Relaxed structures: NbRh3

The amount of Cu in NbRh3 was varied, by putting it in place of one Rh atom in cells of 32, 16 and 8 atoms. In each cell the atoms and the lattice relaxed.

NbRh3 (Pm-3m), relaxed in vdW-DF-cx (Quantum ESPRESSO):
{"group": "Pm-3m", "cell": {"a": 3.853}, "sites": [["Nb", "1a", 0, 0, 0], ["Rh", "3c", 0, 0.5, 0.5]]}

NbRh3 (Pm-3m), relaxed in r2SCAN+D3(BJ)-ATM (our DFT code):
{"group": "Pm-3m", "cell": {"a": 3.858}, "sites": [["Nb", "1a", 0, 0, 0], ["Rh", "3c", 0, 0.5, 0.5]]}

NbRh3 (Pm-3m), relaxed in HISS (our DFT code):
{"group": "Pm-3m", "cell": {"a": 3.834}, "sites": [["Nb", "1a", 0, 0, 0], ["Rh", "3c", 0, 0.5, 0.5]]}

NbRh3 (Pm-3m), relaxed in HSE06 (our DFT code):
{"group": "Pm-3m", "cell": {"a": 3.845}, "sites": [["Nb", "1a", 0, 0, 0], ["Rh", "3c", 0, 0.5, 0.5]]}

Cu substituting for Rh in NbRh3 (Pm-3m), 4.17% Cu, relaxed in r2SCAN (our DFT code):
{"group": "P4/mmm", "cell": {"a": 7.746, "c": 7.682}, "sites": [["Cu", "1a", 0, 0, 0], ["Nb", "4j", 0.2516, 0.2516, 0], ["Nb", "4k", 0.2501, 0.2501, 0.5], ["Rh", "1b", 0, 0, 0.5], ["Rh", "1c", 0.5, 0.5, 0], ["Rh", "1d", 0.5, 0.5, 0.5], ["Rh", "2e", 0, 0.5, 0.5], ["Rh", "2f", 0, 0.5, 0], ["Rh", "8s", 0, 0.2489, 0.248], ["Rh", "8t", 0.2501, 0.5, 0.2502]]}

Cu substituting for Rh in NbRh3 (Pm-3m), 4.17% Cu, relaxed in PBEsol (our DFT code):
{"group": "P4/mmm", "cell": {"a": 7.704, "c": 7.644}, "sites": [["Cu", "1a", 0, 0, 0], ["Nb", "4j", 0.2515, 0.2515, 0], ["Nb", "4k", 0.25, 0.25, 0.5], ["Rh", "1b", 0, 0, 0.5], ["Rh", "1c", 0.5, 0.5, 0], ["Rh", "1d", 0.5, 0.5, 0.5], ["Rh", "2e", 0, 0.5, 0.5], ["Rh", "2f", 0, 0.5, 0], ["Rh", "8s", 0, 0.2489, 0.2482], ["Rh", "8t", 0.2501, 0.5, 0.2501]]}

Cu substituting for Rh in NbRh3 (Pm-3m), 4.17% Cu, relaxed in r2SCAN+D3(BJ)-ATM (our DFT code):
{"group": "P4/mmm", "cell": {"a": 7.73, "c": 7.666}, "sites": [["Cu", "1a", 0, 0, 0], ["Nb", "4j", 0.2515, 0.2515, 0], ["Nb", "4k", 0.2501, 0.2501, 0.5], ["Rh", "1b", 0, 0, 0.5], ["Rh", "1c", 0.5, 0.5, 0], ["Rh", "1d", 0.5, 0.5, 0.5], ["Rh", "2e", 0, 0.5, 0.5], ["Rh", "2f", 0, 0.5, 0], ["Rh", "8s", 0, 0.2488, 0.248], ["Rh", "8t", 0.2501, 0.5, 0.2502]]}

Cu substituting for Rh in NbRh3 (Pm-3m), 4.17% Cu, relaxed in HISS (our DFT code):
{"group": "P4/mmm", "cell": {"a": 7.686, "c": 7.618}, "sites": [["Cu", "1a", 0, 0, 0], ["Nb", "4j", 0.2523, 0.2523, 0], ["Nb", "4k", 0.2501, 0.2501, 0.5], ["Rh", "1b", 0, 0, 0.5], ["Rh", "1c", 0.5, 0.5, 0], ["Rh", "1d", 0.5, 0.5, 0.5], ["Rh", "2e", 0, 0.5, 0.5], ["Rh", "2f", 0, 0.5, 0], ["Rh", "8s", 0, 0.2494, 0.249], ["Rh", "8t", 0.2503, 0.5, 0.2505]]}

Cu substituting for Rh in NbRh3 (Pm-3m), 4.17% Cu, relaxed in HSE06 (our DFT code):
{"group": "P4/mmm", "cell": {"a": 7.707, "c": 7.641}, "sites": [["Cu", "1a", 0, 0, 0], ["Nb", "4j", 0.2523, 0.2523, 0], ["Nb", "4k", 0.2501, 0.2501, 0.5], ["Rh", "1b", 0, 0, 0.5], ["Rh", "1c", 0.5, 0.5, 0], ["Rh", "1d", 0.5, 0.5, 0.5], ["Rh", "2e", 0, 0.5, 0.5], ["Rh", "2f", 0, 0.5, 0], ["Rh", "8s", 0, 0.2493, 0.2488], ["Rh", "8t", 0.2503, 0.5, 0.2505]]}

Cu substituting for Rh in NbRh3 (Pm-3m), 8.33% Cu, relaxed in r2SCAN (our DFT code):
{"group": "I4/mmm", "cell": {"a": 7.763, "c": 7.624}, "sites": [["Cu", "2a", 0, 0, 0], ["Nb", "8h", 0.2484, 0.2484, 0.5], ["Rh", "2b", 0, 0, 0.5], ["Rh", "4c", 0, 0.5, 0], ["Rh", "16n", 0, 0.2487, 0.2475]]}

Cu substituting for Rh in NbRh3 (Pm-3m), 8.33% Cu, relaxed in PBEsol (our DFT code):
{"group": "I4/mmm", "cell": {"a": 7.717, "c": 7.59}, "sites": [["Cu", "2a", 0, 0, 0], ["Nb", "8h", 0.2485, 0.2485, 0.5], ["Rh", "2b", 0, 0, 0.5], ["Rh", "4c", 0, 0.5, 0], ["Rh", "16n", 0, 0.2487, 0.2478]]}

Cu substituting for Rh in NbRh3 (Pm-3m), 8.33% Cu, relaxed in r2SCAN+D3(BJ)-ATM (our DFT code):
{"group": "I4/mmm", "cell": {"a": 7.746, "c": 7.608}, "sites": [["Cu", "2a", 0, 0, 0], ["Nb", "8h", 0.2485, 0.2485, 0.5], ["Rh", "2b", 0, 0, 0.5], ["Rh", "4c", 0, 0.5, 0], ["Rh", "16n", 0, 0.2486, 0.2475]]}

Cu substituting for Rh in NbRh3 (Pm-3m), 8.33% Cu, relaxed in HISS (our DFT code):
{"group": "I4/mmm", "cell": {"a": 7.709, "c": 7.552}, "sites": [["Cu", "2a", 0, 0, 0], ["Nb", "8h", 0.248, 0.248, 0.5], ["Rh", "2b", 0, 0, 0.5], ["Rh", "4c", 0, 0.5, 0], ["Rh", "16n", 0, 0.249, 0.2483]]}

Cu substituting for Rh in NbRh3 (Pm-3m), 8.33% Cu, relaxed in HSE06 (our DFT code):
{"group": "I4/mmm", "cell": {"a": 7.73, "c": 7.578}, "sites": [["Cu", "2a", 0, 0, 0], ["Nb", "8h", 0.248, 0.248, 0.5], ["Rh", "2b", 0, 0, 0.5], ["Rh", "4c", 0, 0.5, 0], ["Rh", "16n", 0, 0.249, 0.2482]]}

Cu substituting for Rh in NbRh3 (Pm-3m), 16.7% Cu, relaxed in r2SCAN (our DFT code):
{"group": "I4/mmm", "cell": {"a": 5.512, "c": 7.512}, "sites": [["Cu", "2b", 0, 0, 0.5], ["Nb", "4c", 0, 0.5, 0], ["Rh", "2a", 0, 0, 0], ["Rh", "8f", 0.25, 0.25, 0.25]]}

Cu substituting for Rh in NbRh3 (Pm-3m), 16.7% Cu, relaxed in PBEsol (our DFT code):
{"group": "I4/mmm", "cell": {"a": 5.476, "c": 7.488}, "sites": [["Cu", "2b", 0, 0, 0.5], ["Nb", "4c", 0, 0.5, 0], ["Rh", "2a", 0, 0, 0], ["Rh", "8f", 0.25, 0.25, 0.25]]}

Cu substituting for Rh in NbRh3 (Pm-3m), 16.7% Cu, relaxed in vdW-DF-cx (Quantum ESPRESSO):
{"group": "I4/mmm", "cell": {"a": 5.487, "c": 7.496}, "sites": [["Cu", "2b", 0, 0, 0.5], ["Nb", "4c", 0, 0.5, 0], ["Rh", "2a", 0, 0, 0], ["Rh", "8f", 0.25, 0.25, 0.25]]}

Cu substituting for Rh in NbRh3 (Pm-3m), 16.7% Cu, relaxed in r2SCAN+D3(BJ)-ATM (our DFT code):
{"group": "I4/mmm", "cell": {"a": 5.5, "c": 7.497}, "sites": [["Cu", "2b", 0, 0, 0.5], ["Nb", "4c", 0, 0.5, 0], ["Rh", "2a", 0, 0, 0], ["Rh", "8f", 0.25, 0.25, 0.25]]}

Cu substituting for Rh in NbRh3 (Pm-3m), 16.7% Cu, relaxed in HISS (our DFT code):
{"group": "I4/mmm", "cell": {"a": 5.481, "c": 7.436}, "sites": [["Cu", "2b", 0, 0, 0.5], ["Nb", "4c", 0, 0.5, 0], ["Rh", "2a", 0, 0, 0], ["Rh", "8f", 0.25, 0.25, 0.25]]}

Cu substituting for Rh in NbRh3 (Pm-3m), 16.7% Cu, relaxed in HSE06 (our DFT code):
{"group": "I4/mmm", "cell": {"a": 5.493, "c": 7.466}, "sites": [["Cu", "2b", 0, 0, 0.5], ["Nb", "4c", 0, 0.5, 0], ["Rh", "2a", 0, 0, 0], ["Rh", "8f", 0.25, 0.25, 0.25]]}
